Relaxed structures: InZnBr3

In InZnBr3, one Zn atom in 6 (site 1 of 2) was replaced by Ag, Au or Hg. All runs used one cell of 30 atoms, in which the atoms and the lattice relaxed.

Ag substituting for Zn (site 1 of 2) in InZnBr3 (P1), 1 in 6, relaxed in PBEsol:
30
Lattice="7.2874 6.7982 0.2276 6.0013 -2.9003 -7.7751 -5.6647 3.2878 -7.5952" pbc="T T T"
Zn 0.34 0.392 -15.334
In 4.27 3.943 -14.54
Br 3.129 4.811 -11.843
Br 9.357 5.065 -11.693
In 0.475 0.745 -10.625
Br 3.648 1.286 -10.143
Zn -2.505 3.385 -10.002
Br -0.154 3.948 -10.004
Br 4.475 7.841 -10.036
Zn 3.929 3.655 -9.92
Zn 10.142 3.788 -9.878
Br 6.316 4.246 -9.769
Br 3.065 4.349 -7.804
Br -3.263 3.895 -7.718
Br 9.405 4.175 -7.588
Br 0.413 0.78 -7.508
Br 6.757 1.214 -7.473
Zn 7.031 3.59 -7.529
Ag 0.534 3.365 -7.441
Br 1.331 7.745 -7.122
In 3.475 0.852 -6.937
In 4.601 7.096 -6.787
Br 5.117 -1.681 -5.916
Br 6.106 4.557 -5.586
Br -0.138 4.768 -5.379
Br 2.182 1.408 -4.153
In 0.763 3.729 -2.848
In 6.991 3.584 -2.729
Br 3.827 4.342 -2.466
Br -0.788 0.572 -2.194

Au substituting for Zn (site 1 of 2) in InZnBr3 (P1), 1 in 6, relaxed in PBEsol:
30
Lattice="7.2669 6.7688 0.2237 6 -2.9024 -7.7643 -5.7051 3.3337 -7.6366" pbc="T T T"
In 4.206 4.093 -14.78
Br 3.204 4.851 -11.965
Br 9.287 5.14 -11.684
In 0.441 0.906 -10.716
In 1.327 6.716 -10.378
Br 3.54 1.366 -10.215
Br -0.087 3.851 -10.077
Zn -2.442 3.391 -10.049
Zn 3.888 3.734 -9.966
Br 4.484 7.804 -10.03
Zn 10.107 3.846 -9.889
Br 6.298 4.223 -9.786
Br 2.916 4.47 -7.939
Zn 6.052 -2.812 -7.753
Br -3.257 3.974 -7.789
Br 0.434 0.658 -7.609
Br 9.368 4.183 -7.581
Br 6.799 1.203 -7.47
Zn 6.989 3.589 -7.54
Br 1.299 7.848 -7.203
In 3.584 0.992 -6.93
In 4.408 7.006 -6.819
Au 0.123 2.82 -6.639
Br 5.13 -1.644 -5.902
Br 5.995 4.478 -5.603
Br -0.127 4.904 -5.5
Br 2.245 1.341 -4.144
In 0.659 3.703 -2.868
Br 3.825 4.41 -2.521
Br -0.814 0.706 -2.179

Hg substituting for Zn (site 1 of 2) in InZnBr3 (P1), 1 in 6, relaxed in PBEsol:
30
Lattice="7.3324 6.656 0.2107 6.179 -2.9667 -7.87 -5.9446 3.497 -7.8284" pbc="T T T"
In 4.171 4.304 -14.858
Br -0.676 1.577 -13.864
Br 2.94 4.753 -11.935
Br 9.402 4.832 -11.891
In 0.441 0.697 -10.963
Br 3.638 1.255 -10.289
Zn -2.719 3.537 -10.251
Br -0.356 4.188 -10.16
Br 4.474 7.828 -10.207
Zn 3.844 3.613 -10.074
Zn 10.284 3.648 -10.054
Br 6.222 4.256 -9.908
Br -3.559 4.192 -8.041
Br 3.001 4.283 -7.896
Br 9.416 4.241 -7.838
Br 0.37 0.927 -7.698
Hg 0.362 3.498 -7.654
Zn 7.039 3.581 -7.707
Zn 1.423 10.117 -7.656
Br 6.876 1.214 -7.537
Br 1.251 7.755 -7.493
In 3.657 0.633 -7.082
In 4.455 7.12 -6.964
Br 6.117 4.63 -5.808
Br -0.498 4.796 -5.651
Br 2.255 1.192 -4.239
In 0.74 3.675 -2.886
In 7.234 3.727 -2.924
Br 3.941 4.259 -2.427
Br -0.864 0.639 -2.211
